Relaxed structures: Li7VN4

One point defect at a time was put into Li7VN4: Li vacancy (next to 4 Li, 4 N and 2 V); Li vacancy (next to 5 Li, 4 N and 1 V). The perfect cell has 48 atoms. Its lattice was held, and the atoms relaxed.

Li7VN4 (P42/nmc), relaxed in r2SCAN:
{"group": "P4_2/nmc", "origin": 2, "cell": {"a": 6.708, "c": 4.841}, "sites": [["Li", "2a", 0.25, 0.75, 0.25], ["Li", "4d", 0.25, 0.25, 0.3305], ["Li", "8f", 0.0136, 0.5136, 0.25], ["N", "8g", 0.0251, 0.75, 0.9623], ["V", "2b", 0.25, 0.75, 0.75]]}

A neutral Li vacancy (next to 4 Li, 4 N and 2 V) in Li7VN4 (P42/nmc), 48-atom cell, relaxed in r2SCAN:
{"group": "I-42m", "cell": {"a": 9.486, "c": 9.682}, "sites": [["Li", "2b", 0, 0, 0.5], ["Li", "4d", 0, 0.5, 0.25], ["Li", "8f", 0, 0.2154, 0], ["Li", "8g", 0, 0.2357, 0.5], ["Li", "8i", 0.2477, 0.2477, 0.7079], ["Li", "8i", 0.2498, 0.2498, 0.456], ["Li", "16j", 0.0001, 0.2643, 0.2502], ["N", "8i", 0.1118, 0.1118, 0.3546], ["N", "8i", 0.1175, 0.1175, 0.8486], ["N", "16j", 0.1121, 0.3875, 0.606], ["V", "4c", 0, 0.5, 0], ["V", "4e", 0, 0, 0.2451]]}

A neutral Li vacancy (next to 4 Li, 4 N and 2 V) in Li7VN4 (P42/nmc), 48-atom cell, relaxed in PBEsol:
{"group": "I-42m", "cell": {"a": 9.466, "c": 9.665}, "sites": [["Li", "2b", 0, 0, 0.5], ["Li", "4d", 0, 0.5, 0.25], ["Li", "8f", 0, 0.2152, 0], ["Li", "8g", 0, 0.2358, 0.5], ["Li", "8i", 0.2477, 0.2477, 0.7067], ["Li", "8i", 0.2497, 0.2497, 0.4549], ["Li", "16j", 0.0002, 0.2642, 0.2501], ["N", "8i", 0.1118, 0.1118, 0.3545], ["N", "8i", 0.1177, 0.1177, 0.8486], ["N", "16j", 0.1123, 0.3873, 0.6059], ["V", "4c", 0, 0.5, 0], ["V", "4e", 0, 0, 0.2451]]}

A neutral Li vacancy (next to 5 Li, 4 N and 1 V) in Li7VN4 (P42/nmc), 48-atom cell, spin-polarized, relaxed in r2SCAN:
47
Lattice="6.7079 0 4.8412 0 6.7079 4.8412 -6.7079 0 4.8412" pbc="T T T"
Li 1.612 1.523 2.449
Li -1.538 1.596 2.418
Li 0.086 3.326 2.802
N 0.007 1.494 3.818
N 0.027 5.185 3.804
Li -3.363 0.003 4.441
Li 4.967 1.74 4.841
Li -1.841 1.841 4.841
Li 1.779 1.795 4.845
Li 3.383 3.325 4.841
Li 1.789 4.919 4.841
V 0.021 6.687 4.841
Li -4.926 1.764 4.894
Li -0.003 3.363 5.241
N 1.495 0.067 5.892
N 1.865 3.347 6.23
N 4.899 3.345 6.211
N -1.863 3.353 6.232
N -4.89 3.281 6.334
Li 3.375 0.096 6.862
V 3.397 3.358 7.245
Li -1.634 5.121 7.209
Li -1.596 1.538 7.265
Li 1.587 1.634 7.314
V -3.358 3.311 7.279
Li 0.006 6.682 7.252
Li 1.59 5.082 7.365
Li -0.096 3.333 7.662
N 3.427 4.89 8.189
N -3.345 1.809 8.313
N 3.355 1.863 8.292
N -3.347 4.843 8.293
N 0.018 1.479 8.646
N -0.067 5.212 8.632
Li 3.126 6.566 9.295
Li 4.944 4.926 9.63
Li 3.055 3.653 9.682
Li -1.795 4.929 9.679
V 0.004 6.704 9.682
Li 0.142 3.582 10.07
N -5.185 6.681 10.72
N -1.494 6.701 10.706
N 5.229 6.69 10.719
Li -3.326 6.622 11.722
Li 1.625 5.117 12
Li -1.523 5.096 12.074
Li 0.026 6.702 12.113

A neutral Li vacancy (next to 5 Li, 4 N and 1 V) in Li7VN4 (P42/nmc), 48-atom cell, spin-polarized, relaxed in PBEsol (doubtful):
47
Lattice="6.6936 0 4.8325 0 6.6936 4.8325 -6.6936 0 4.8325" pbc="T T T"
Li -1.523 1.594 2.418
Li 1.609 1.506 2.45
Li 0.105 3.314 2.811
N 0.013 1.488 3.809
N 0.029 5.172 3.799
Li -3.358 0.001 4.417
Li 4.956 1.737 4.832
Li -1.826 1.826 4.832
Li 1.763 1.789 4.849
Li 3.374 3.319 4.832
Li 1.786 4.908 4.832
V 0.021 6.673 4.832
Li -4.918 1.762 4.883
Li -0.001 3.358 5.248
N 1.5 0.073 5.885
N -1.859 3.347 6.222
N 4.892 3.337 6.198
N 1.867 3.351 6.22
N -4.88 3.265 6.321
Li 3.355 0.124 6.825
Li -1.594 1.523 7.247
V 3.393 3.351 7.23
Li -1.638 5.123 7.212
Li 0 6.658 7.244
Li 0.035 0 7.253
Li 1.571 1.638 7.286
V -3.351 3.301 7.267
Li 1.578 5.061 7.381
Li -0.124 3.338 7.672
N 3.429 4.88 8.176
N -3.337 1.802 8.299
N 3.347 1.859 8.275
N -3.351 4.827 8.277
N 0.014 1.477 8.632
N -0.073 5.194 8.612
Li 3.084 6.54 9.277
Li -1.789 4.931 9.649
Li 4.931 4.918 9.615
Li 3.051 3.643 9.665
V 0.018 6.675 9.665
Li 0.154 3.609 10.053
N -5.172 6.664 10.698
N -1.488 6.68 10.688
N 5.217 6.679 10.697
Li -3.314 6.589 11.687
Li 1.633 5.116 11.949
Li -1.506 5.084 12.047
